Relaxed structures: ReB2

In ReB2, every Re atom was replaced by Mo or Ru. Each began in the structure of ReB2, and the atoms and the lattice relaxed within its symmetry.

MoB2 (P63/mmc), relaxed in r2SCAN (VASP):
{"group": "P6_3/mmc", "cell": {"a": 2.925, "c": 7.729}, "sites": [["B", "4f", "1/3", "2/3", 0.5404], ["Mo", "2c", "1/3", "2/3", 0.25]]}
